Relaxed structures: MgZnO2

Biaxial strain was applied to MgZnO2 in the (010) plane. Positive strain is tensile. Indices refer to the conventional cell of the ordered crystal (Pm). On the hexagonal axes of the simpler crystal in which Mg and Zn aren't told apart, (010) is of the type {11-20}. The atoms and the rest of the lattice relaxed, so that the only stress is the imposed one.

MgZnO2 (Pm), -2% biaxial strain in the (010) plane, relaxed in PBE (VASP):
{"group": "Pm", "cell": {"a": 5.579, "b": 3.371, "c": 10.247, "beta": 90.0}, "sites": [["Mg", "1a", 0.1699, 0, 0.7538], ["Mg", "1b", 0.3291, 0.5, 0.002], ["Mg", "1b", 0.3295, 0.5, 0.5017], ["Mg", "1b", 0.6688, 0.5, 0.7542], ["O", "1a", 0.1742, 0, 0.0544], ["O", "1a", 0.1763, 0, 0.5599], ["O", "1a", 0.8279, 0, 0.3087], ["O", "1a", 0.829, 0, 0.8049], ["O", "1b", 0.3275, 0.5, 0.3079], ["O", "1b", 0.3287, 0.5, 0.8082], ["O", "1b", 0.6676, 0.5, 0.5604], ["O", "1b", 0.6688, 0.5, 0.0553], ["Zn", "1a", 0.1681, 0, 0.25], ["Zn", "1a", 0.8319, 0, 0.0004], ["Zn", "1a", 0.8331, 0, 0.5056], ["Zn", "1b", 0.6697, 0.5, 0.2514]]}

MgZnO2 (Pm), -1% biaxial strain in the (010) plane, relaxed in PBE (VASP):
{"group": "Pm", "cell": {"a": 5.636, "b": 3.335, "c": 10.351, "beta": 90.0}, "sites": [["Mg", "1a", 0.1686, 0, 0.753], ["Mg", "1b", 0.3304, 0.5, 0.501], ["Mg", "1b", 0.3304, 0.5, 0.0011], ["Mg", "1b", 0.6676, 0.5, 0.7535], ["O", "1a", 0.172, 0, 0.0553], ["O", "1a", 0.1738, 0, 0.5605], ["O", "1a", 0.8305, 0, 0.3094], ["O", "1a", 0.8312, 0, 0.8058], ["O", "1b", 0.33, 0.5, 0.3087], ["O", "1b", 0.3309, 0.5, 0.8089], ["O", "1b", 0.6651, 0.5, 0.561], ["O", "1b", 0.6666, 0.5, 0.0562], ["Zn", "1a", 0.1669, 0, 0.2493], ["Zn", "1a", 0.8334, 0, 0.9998], ["Zn", "1a", 0.8342, 0, 0.5047], ["Zn", "1b", 0.6684, 0.5, 0.2506]]}

MgZnO2 (Pm), +1% biaxial strain in the (010) plane, relaxed in PBE (VASP):
{"group": "Pm", "cell": {"a": 5.75, "b": 3.269, "c": 10.561, "beta": 90.0}, "sites": [["Mg", "1a", 0.1663, 0, 0.7516], ["Mg", "1b", 0.3319, 0.5, 0.4998], ["Mg", "1b", 0.3325, 0.5, 0.9999], ["Mg", "1b", 0.6654, 0.5, 0.7524], ["O", "1a", 0.168, 0, 0.0567], ["O", "1a", 0.1693, 0, 0.5616], ["O", "1a", 0.8349, 0, 0.8072], ["O", "1a", 0.8354, 0, 0.3106], ["O", "1b", 0.3344, 0.5, 0.81], ["O", "1b", 0.3347, 0.5, 0.31], ["O", "1b", 0.6608, 0.5, 0.5623], ["O", "1b", 0.6626, 0.5, 0.0576], ["Zn", "1a", 0.1653, 0, 0.2479], ["Zn", "1a", 0.8359, 0, 0.9987], ["Zn", "1a", 0.8359, 0, 0.5033], ["Zn", "1b", 0.6667, 0.5, 0.2493]]}

MgZnO2 (Pm), +2% biaxial strain in the (010) plane, relaxed in PBE (VASP):
{"group": "Pm", "cell": {"a": 5.807, "b": 3.241, "c": 10.665, "beta": 90.0}, "sites": [["Mg", "1a", 0.1654, 0, 0.7511], ["Mg", "1b", 0.3326, 0.5, 0.4993], ["Mg", "1b", 0.3333, 0.5, 0.9993], ["Mg", "1b", 0.6646, 0.5, 0.752], ["O", "1a", 0.1663, 0, 0.0573], ["O", "1a", 0.1675, 0, 0.562], ["O", "1a", 0.8365, 0, 0.8078], ["O", "1a", 0.8373, 0, 0.311], ["O", "1b", 0.3359, 0.5, 0.8104], ["O", "1b", 0.3366, 0.5, 0.3105], ["O", "1b", 0.6592, 0.5, 0.5628], ["O", "1b", 0.6609, 0.5, 0.0582], ["Zn", "1a", 0.1644, 0, 0.2474], ["Zn", "1a", 0.8367, 0, 0.5027], ["Zn", "1a", 0.8369, 0, 0.9982], ["Zn", "1b", 0.6658, 0.5, 0.2487]]}

MgZnO2 (Pm), +2% biaxial strain in the (010) plane, other dimensions held, relaxed in PBE (VASP):
{"group": "Pm", "cell": {"a": 5.807, "b": 3.301, "c": 10.665, "beta": 90.0}, "sites": [["Mg", "1a", 0.1662, 0, 0.7516], ["Mg", "1b", 0.3319, 0.5, 0.4997], ["Mg", "1b", 0.3323, 0.5, 0.9999], ["Mg", "1b", 0.6656, 0.5, 0.7525], ["O", "1a", 0.1678, 0, 0.0569], ["O", "1a", 0.169, 0, 0.5615], ["O", "1a", 0.8349, 0, 0.8076], ["O", "1a", 0.8354, 0, 0.3104], ["O", "1b", 0.3344, 0.5, 0.81], ["O", "1b", 0.3348, 0.5, 0.3098], ["O", "1b", 0.6612, 0.5, 0.5622], ["O", "1b", 0.6627, 0.5, 0.0577], ["Zn", "1a", 0.1654, 0, 0.2479], ["Zn", "1a", 0.8358, 0, 0.9988], ["Zn", "1a", 0.8358, 0, 0.5031], ["Zn", "1b", 0.6669, 0.5, 0.2492]]}
